Relaxed structures: Pb2Bi2Te5

Films of Pb2Bi2Te5 with (010) faces were cut to different thicknesses. Each has the bulk's composition, and bare surfaces. Indices refer to the conventional cell of the ordered crystal (Cm). On the tetragonal axes of the simpler crystal in which Pb and Bi aren't told apart, (010) is of the type {001}. The in-plane lattice was held at the bulk's, and all atoms relaxed.

The (010) surface of Pb2Bi2Te5 (Cm), 6.3 Å film, relaxed in PBEsol:
18
Lattice="9.9859 -0.0002 0 -0.0445 9.9272 0 0 0 16.1626" pbc="T T F"
Te 3.079 0.916 6.016
Te 8.842 3.119 6.528
Te 5.06 5.018 6.515
Te 0.897 6.909 6.507
Te 6.899 8.905 6.501
Pb 0.059 0.149 6.694
Pb 2.164 3.895 6.679
Bi 5.916 1.836 6.781
Bi 3.859 7.967 6.781
Bi 8.874 3.003 9.381
Bi 0.901 6.8 9.382
Pb 5.03 5.113 9.469
Pb 7.135 8.859 9.483
Te 0.089 0.055 9.648
Te 3.827 8.083 9.635
Te 5.912 1.945 9.656
Te 1.928 3.942 9.662
Te 8.049 5.88 10.147

The (010) surface of Pb2Bi2Te5 (Cm), 9.5 Å film, relaxed in PBEsol:
27
Lattice="9.9859 -0.0002 0 -0.0445 9.9272 0 0 0 19.3253" pbc="T T F"
Te 3.128 0.904 5.944
Te 4.964 5.032 6.53
Te 6.929 8.964 6.519
Pb 0.067 0.155 6.609
Te 8.861 3.022 6.59
Pb 2.115 3.848 6.582
Te 0.971 6.91 6.59
Bi 6.02 1.772 6.651
Bi 3.793 7.806 6.679
Te 0.165 0.082 9.663
Te 5.825 2.02 9.663
Bi 8.816 3.05 9.663
Te 1.92 3.898 9.663
Pb 4.969 5.21 9.663
Te 8.025 5.978 9.663
Bi 0.914 6.838 9.663
Te 3.84 8.249 9.663
Pb 7.123 8.958 9.663
Bi 3.793 7.806 12.646
Pb 0.067 0.155 12.716
Bi 6.02 1.772 12.674
Te 8.861 3.022 12.735
Pb 2.115 3.848 12.743
Te 0.971 6.91 12.736
Te 4.964 5.032 12.795
Te 6.929 8.964 12.807
Te 3.128 0.904 13.381

The (010) surface of Pb2Bi2Te5 (Cm), 12.7 Å film, relaxed in PBEsol:
36
Lattice="9.9859 -0.0002 0 -0.0445 9.9272 0 0 0 22.4879" pbc="T T F"
Te 3.091 0.915 5.949
Te 5.014 5.038 6.407
Te 6.911 8.96 6.413
Te 8.833 3.1 6.52
Te 0.934 6.917 6.506
Pb 2.163 3.877 6.619
Pb 0.044 0.15 6.668
Bi 5.926 1.807 6.729
Bi 3.854 7.898 6.738
Bi 8.84 3.001 9.424
Bi 0.894 6.791 9.437
Pb 5.028 5.14 9.454
Pb 7.116 8.85 9.497
Te 1.953 3.94 9.647
Te 3.848 8.101 9.64
Te 0.091 0.055 9.659
Te 5.923 1.963 9.669
Te 8.057 5.893 10.196
Te 3.086 0.93 12.292
Te 8.863 3.137 12.847
Te 5.062 5.018 12.829
Te 0.908 6.926 12.819
Te 6.924 8.903 12.841
Pb 0.057 0.177 13.034
Pb 2.146 3.887 12.991
Bi 5.909 1.827 13.051
Bi 3.825 7.964 13.064
Bi 8.869 2.935 15.75
Pb 5.014 5.114 15.82
Bi 0.911 6.77 15.758
Pb 7.134 8.84 15.868
Te 5.949 1.954 15.982
Te 3.817 8.063 15.968
Te 0.043 0.074 16.081
Te 1.94 3.996 16.075
Te 8.062 5.878 16.539
